Triclinic Te2O3ClF from first principles

This crystal was modelled from Te2O3F2 (P-1) by replacing 50% of the F by Cl in an ordered pattern.

How was it computed?
Structure relaxed by HSE06+D3 in the program VASP. Relaxed separately: r2SCAN+D3(BJ) (VASP) and the machine-learned potential SevenNet-0+D3(BJ).

Computing times, on virtual CPUs of a shared Intel Xeon server
Method | k-points | One run
HSE06+D3 (VASP) | 3×2×2 | 4.7 min on 8 CPUs
r2SCAN+D3(BJ) (VASP) | 6×5×5 | 4.4 min on 12 CPUs
MS0 (VASP) | 6×5×5 | 6.7 min on 8 CPUs
SevenNet-0+D3(BJ) | n/a | under 1 s on 1 CPU
One run is the wall time to compute the 14-atom cell from scratch, at fixed geometry with those k-points, plus any analysis of its bands, orbitals and charges, which differs between methods. Semilocal runs correct the energies, forces and stresses of HSE06+D3 (VASP) for a coarse k-mesh, and a single run's time leaves them out.

Spin-orbit coupling is left out of the properties listed below, though the crystal holds Te. HSE06+D3 (VASP): In tests on layered crystals, this functional mostly had a layer's own lattice within 1%, but put the layers 2 to 3% too far apart. The HSE06+D3 k-mesh is coarse, which can put its gap about 0.1 eV off.

Where are the atoms?
Triclinic, P1 (No. 1), with a = 5.308 Å, b = 6.578 Å, c = 8.017 Å, α = 102.7°, β = 104.7°, γ = 95.8°
O (0.073, 0.822, 0.747), (0.923, 0.162, 0.232), (0.157, 0.672, 0.048), (0.864, 0.317, 0.937), (0.369, 0.144, 0.049), (0.617, 0.862, 0.937)
F (0.163, 0.421, 0.728), (0.467, 0.785, 0.594)
Cl (0.833, 0.615, 0.307), (0.528, 0.233, 0.465)
Te (0.097, 0.402, 0.169), (0.924, 0.576, 0.819), (0.395, 0.992, 0.781), (0.590, 0.996, 0.187)

What does the calculation predict?
Band gap (eV): HSE06+D3 gives 4.10, r2SCAN+D3(BJ) gives 3.21
Formation energy (eV/atom): r2SCAN+D3(BJ) gives −1.283, SevenNet-0+D3(BJ) gives −1.239
Volume per atom (Å³): HSE06+D3 gives 18.60, r2SCAN+D3(BJ) gives 17.63, SevenNet-0+D3(BJ) gives 16.97
Bulk modulus (GPa): SevenNet-0+D3(BJ) gives 24

In HSE06+D3 the valence edge is mainly O p and Cl p.

What is known of its stability?
At 0 K, SevenNet-0+D3(BJ) finds no imaginary vibration in a supercell of 56 atoms.